Relaxed structures: AgIn2

Films of AgIn2 with (10-11) faces were cut to different thicknesses. Each has the bulk's composition, and bare surfaces. Indices refer to the conventional cell of the ordered crystal (P-3m1). On the cubic axes of the simpler crystal in which Ag and In aren't told apart, (10-11) is of the type {511}. The in-plane lattice was held at the bulk's, and all atoms relaxed.

AgIn2 (P-3m1), relaxed in PBE (Quantum ESPRESSO):
{"group": "P-3m1", "cell": {"a": 3.432, "c": 6.877}, "sites": [["Ag", "1b", 0, 0, 0.5], ["In", "2d", "1/3", "2/3", 0.8163]]}

The (10-11) surface of AgIn2 (P-3m1), 5.4 Å film, relaxed in PBE (Quantum ESPRESSO):
6
Lattice="7.6709 -0.1381 0 -0.711 3.3663 0 0 0 17.5812" pbc="T T F"
In 1.326 2.038 6.347
Ag 3.647 2.529 7.88
In 6.561 3.144 7.994
In 2.357 0.498 9.588
Ag 5.271 1.113 9.702
In -0.079 1.741 11.235

The (10-11) surface of AgIn2 (P-3m1), 8.1 Å film, relaxed in PBE (Quantum ESPRESSO):
9
Lattice="7.6709 -0.1381 0 -0.711 3.3663 0 0 0 20.2646" pbc="T T F"
In 1.332 2.04 6.328
Ag 3.813 2.564 7.915
In 6.526 3.137 8.146
In 2.382 0.503 9.235
Ag 5.126 1.083 10.132
In 0.199 1.8 11.03
In 3.015 2.395 12.119
Ag 5.728 2.968 12.35
In 1.249 0.264 13.937

The (10-11) surface of AgIn2 (P-3m1), 10.7 Å film, relaxed in PBE (Quantum ESPRESSO):
12
Lattice="7.6709 -0.1381 0 -0.711 3.3663 0 0 0 22.948" pbc="T T F"
In 0.833 1.934 6.305
Ag 3.249 2.444 7.655
In 6.087 3.044 7.859
In 1.953 0.412 9.396
Ag 4.863 1.027 9.584
In 7.272 1.536 11.156
In 3.603 2.519 11.792
Ag 6.013 3.028 13.364
In 1.963 0.415 13.552
In 4.788 1.011 15.089
Ag -0.044 1.749 15.293
In 2.372 2.259 16.643

The (10-11) surface of AgIn2 (P-3m1), 13.4 Å film, relaxed in PBE (Quantum ESPRESSO):
15
Lattice="7.6709 -0.1381 0 -0.711 3.3663 0 0 0 25.6314" pbc="T T F"
In 1.072 1.985 6.345
Ag 3.531 2.504 7.765
In 6.26 3.08 7.983
In 2.145 0.453 9.25
Ag 5.004 1.057 9.909
In -0.076 1.742 11.036
In 3.084 2.41 11.817
Ag 5.75 2.973 12.816
In 1.455 0.307 13.814
In 4.615 0.975 14.595
Ag 7.206 1.522 15.722
In 2.395 2.264 16.381
In 5.239 2.865 17.649
Ag 1.009 0.213 17.867
In 3.467 0.732 19.286
